Relaxed structures: In4N2PAs

One point defect at a time was put into In4N2PAs: In vacancy (next to 3 N); In vacancy (next to 4 N). The perfect cell has 32 atoms. Its lattice was held, and the atoms relaxed.

In4N2PAs (P3m1), relaxed in r2SCAN:
{"group": "P3m1", "cell": {"a": 3.876, "c": 12.816}, "sites": [["As", "1c", "2/3", "1/3", 0.5831], ["In", "1b", "1/3", "2/3", 0.0003], ["In", "1b", "1/3", "2/3", 0.4893], ["In", "1c", "2/3", "1/3", 0.2106], ["In", "1c", "2/3", "1/3", 0.7915], ["N", "1b", "1/3", "2/3", 0.8318], ["N", "1c", "2/3", "1/3", 0.0406], ["P", "1b", "1/3", "2/3", 0.2927]]}

In4N2PAs (P3m1), relaxed in PBEsol:
{"group": "P3m1", "cell": {"a": 3.851, "c": 12.82}, "sites": [["As", "1c", "2/3", "1/3", 0.5838], ["In", "1b", "1/3", "2/3", 0.0006], ["In", "1b", "1/3", "2/3", 0.4881], ["In", "1c", "2/3", "1/3", 0.21], ["In", "1c", "2/3", "1/3", 0.7921], ["N", "1b", "1/3", "2/3", 0.832], ["N", "1c", "2/3", "1/3", 0.0406], ["P", "1b", "1/3", "2/3", 0.2928]]}

In4N2PAs (P3m1), relaxed in r2SCAN+D4:
{"group": "P3m1", "cell": {"a": 3.862, "c": 12.784}, "sites": [["As", "1b", "1/3", "2/3", 0.5834], ["In", "1b", "1/3", "2/3", 0.2105], ["In", "1b", "1/3", "2/3", 0.7915], ["In", "1c", "2/3", "1/3", 0.0003], ["In", "1c", "2/3", "1/3", 0.4893], ["N", "1b", "1/3", "2/3", 0.0404], ["N", "1c", "2/3", "1/3", 0.8317], ["P", "1c", "2/3", "1/3", 0.2929]]}

A neutral In vacancy (next to 3 N) in In4N2PAs (P3m1), 32-atom cell, relaxed in r2SCAN:
{"group": "P3m1", "cell": {"a": 7.751, "c": 12.816}, "sites": [["As", "1a", 0, 0, 0.3875], ["As", "3d", 0.5026, 0.0051, 0.4188], ["In", "1a", 0, 0, 0.7927], ["In", "1b", "1/3", "2/3", 0.0013], ["In", "1b", "1/3", "2/3", 0.5115], ["In", "3d", 0.0006, 0.5003, 0.7908], ["In", "3d", 0.3101, 0.1551, 0.511], ["In", "3d", 0.3301, 0.165, 0.0063], ["In", "3d", 0.5016, 0.0031, 0.2081], ["N", "1a", 0, 0, 0.9598], ["N", "1b", "1/3", "2/3", 0.1705], ["N", "3d", 0.0032, 0.5016, 0.958], ["N", "3d", 0.3761, 0.1881, 0.1678], ["P", "1b", "1/3", "2/3", 0.706], ["P", "3d", 0.332, 0.166, 0.7067]]}

A neutral In vacancy (next to 3 N) in In4N2PAs (P3m1), 32-atom cell, relaxed in PBEsol:
{"group": "P3m1", "cell": {"a": 7.703, "c": 12.82}, "sites": [["As", "1a", 0, 0, 0.382], ["As", "3d", 0.5037, 0.0073, 0.4184], ["In", "1a", 0, 0, 0.7941], ["In", "1b", "1/3", "2/3", 0.0014], ["In", "1b", "1/3", "2/3", 0.5113], ["In", "3d", 0.0005, 0.5002, 0.7912], ["In", "3d", 0.3053, 0.1527, 0.511], ["In", "3d", 0.3302, 0.1651, 0.0071], ["In", "3d", 0.5017, 0.0033, 0.2082], ["N", "1a", 0, 0, 0.9605], ["N", "1b", "1/3", "2/3", 0.1706], ["N", "3d", 0.0026, 0.5013, 0.9581], ["N", "3d", 0.372, 0.186, 0.1688], ["P", "1b", "1/3", "2/3", 0.7054], ["P", "3d", 0.3313, 0.1656, 0.7061]]}

A neutral In vacancy (next to 3 N) in In4N2PAs (P3m1), 32-atom cell, relaxed in r2SCAN+D4:
{"group": "P3m1", "cell": {"a": 7.724, "c": 12.784}, "sites": [["As", "1b", "1/3", "2/3", 0.3846], ["As", "3d", 0.3284, 0.1642, 0.4187], ["In", "1b", "1/3", "2/3", 0.7929], ["In", "1c", "2/3", "1/3", 0.0013], ["In", "1c", "2/3", "1/3", 0.5121], ["In", "3d", 0.1685, 0.3369, 0.0068], ["In", "3d", 0.179, 0.358, 0.5103], ["In", "3d", 0.3306, 0.1653, 0.2083], ["In", "3d", 0.3334, 0.1667, 0.7909], ["N", "1b", "1/3", "2/3", 0.96], ["N", "1c", "2/3", "1/3", 0.1706], ["N", "3d", 0.1462, 0.2923, 0.1686], ["N", "3d", 0.3362, 0.1681, 0.9582], ["P", "1c", "2/3", "1/3", 0.7064], ["P", "3d", 0.1674, 0.3349, 0.7061]]}

A neutral In vacancy (next to 4 N) in In4N2PAs (P3m1), 32-atom cell, relaxed in r2SCAN:
{"group": "P3m1", "cell": {"a": 7.751, "c": 12.816}, "sites": [["As", "1c", "2/3", "1/3", 0.4226], ["As", "3d", 0.166, 0.332, 0.4087], ["In", "1a", 0, 0, 0.5142], ["In", "1c", "2/3", "1/3", 0.2081], ["In", "1c", "2/3", "1/3", 0.7836], ["In", "3d", 0.0102, 0.5051, 0.5161], ["In", "3d", 0.161, 0.3219, 0.1753], ["In", "3d", 0.1628, 0.3255, 0.808], ["In", "3d", 0.5023, 0.0047, 0.997], ["N", "1a", 0, 0, 0.1809], ["N", "1c", "2/3", "1/3", 0.9527], ["N", "3d", 0.1816, 0.3632, 0.9712], ["N", "3d", 0.5037, 0.0075, 0.1659], ["P", "1a", 0, 0, 0.7131], ["P", "3d", 0.0111, 0.5055, 0.7131]]}

A neutral In vacancy (next to 4 N) in In4N2PAs (P3m1), 32-atom cell, relaxed in PBEsol:
{"group": "P3m1", "cell": {"a": 7.703, "c": 12.82}, "sites": [["As", "1c", "2/3", "1/3", 0.4227], ["As", "3d", 0.1661, 0.3322, 0.407], ["In", "1a", 0, 0, 0.5139], ["In", "1c", "2/3", "1/3", 0.2084], ["In", "1c", "2/3", "1/3", 0.7829], ["In", "3d", 0.0121, 0.506, 0.5171], ["In", "3d", 0.1608, 0.3216, 0.1743], ["In", "3d", 0.162, 0.3239, 0.8091], ["In", "3d", 0.5025, 0.0051, 0.9964], ["N", "1a", 0, 0, 0.1841], ["N", "1c", "2/3", "1/3", 0.9518], ["N", "3d", 0.1799, 0.3597, 0.972], ["N", "3d", 0.5037, 0.0075, 0.1655], ["P", "1a", 0, 0, 0.712], ["P", "3d", 0.013, 0.5065, 0.7135]]}

A neutral In vacancy (next to 4 N) in In4N2PAs (P3m1), 32-atom cell, relaxed in r2SCAN+D4:
{"group": "P3m1", "cell": {"a": 7.724, "c": 12.784}, "sites": [["As", "1c", "2/3", "1/3", 0.4225], ["As", "3d", 0.1663, 0.3326, 0.4078], ["In", "1a", 0, 0, 0.5134], ["In", "1c", "2/3", "1/3", 0.2084], ["In", "1c", "2/3", "1/3", 0.7832], ["In", "3d", 0.0105, 0.5052, 0.5162], ["In", "3d", 0.161, 0.3221, 0.1756], ["In", "3d", 0.1623, 0.3247, 0.8082], ["In", "3d", 0.5025, 0.005, 0.997], ["N", "1a", 0, 0, 0.1816], ["N", "1c", "2/3", "1/3", 0.9525], ["N", "3d", 0.181, 0.362, 0.9715], ["N", "3d", 0.5037, 0.0074, 0.1662], ["P", "1a", 0, 0, 0.7122], ["P", "3d", 0.0117, 0.5058, 0.713]]}
